Relaxed structures: TaNbRu2

Films of TaNbRu2 with (110) faces were cut to different thicknesses. Each has the bulk's composition, and bare surfaces. The in-plane lattice was held at the bulk's, and all atoms relaxed.

The (110) surface of TaNbRu2 (P4/mmm), 4.3 Å film, relaxed in PBE:
8
Lattice="6.8651 0 0 0 4.3287 0 0 0 15.1643" pbc="T T F"
Nb 0 0 6.518
Ta 3.433 0 6.511
Ru 1.75 2.164 6.662
Ru 5.115 2.164 6.662
Ru 1.75 0 8.502
Ru 5.115 0 8.502
Nb 0 2.164 8.646
Ta 3.433 2.164 8.654

The (110) surface of TaNbRu2 (P4/mmm), 6.5 Å film, relaxed in PBE:
12
Lattice="6.8651 0 0 0 4.3287 0 0 0 17.3286" pbc="T T F"
Ta 3.433 0 6.424
Ru 1.82 2.164 6.602
Ru 5.045 2.164 6.602
Nb 0 0 6.72
Ru 1.915 0 8.664
Ru 4.95 0 8.664
Nb 0 2.164 8.664
Ta 3.433 2.164 8.664
Nb 0 0 10.608
Ru 1.82 2.164 10.727
Ru 5.045 2.164 10.727
Ta 3.433 0 10.905

The (110) surface of TaNbRu2 (P4/mmm), 8.7 Å film, relaxed in PBE:
16
Lattice="6.8651 0 0 0 4.3287 0 0 0 19.4929" pbc="T T F"
Ta 3.433 0 6.391
Ru 1.803 2.164 6.6
Ru 5.062 2.164 6.6
Nb 0 0 6.783
Ta 3.433 2.164 8.595
Ru 1.91 0 8.658
Ru 4.955 0 8.658
Nb 0 2.164 8.789
Nb 0 0 10.704
Ru 1.91 2.164 10.835
Ru 4.955 2.164 10.835
Ta 3.433 0 10.898
Nb 0 2.164 12.71
Ru 1.803 0 12.893
Ru 5.062 0 12.893
Ta 3.433 2.164 13.102
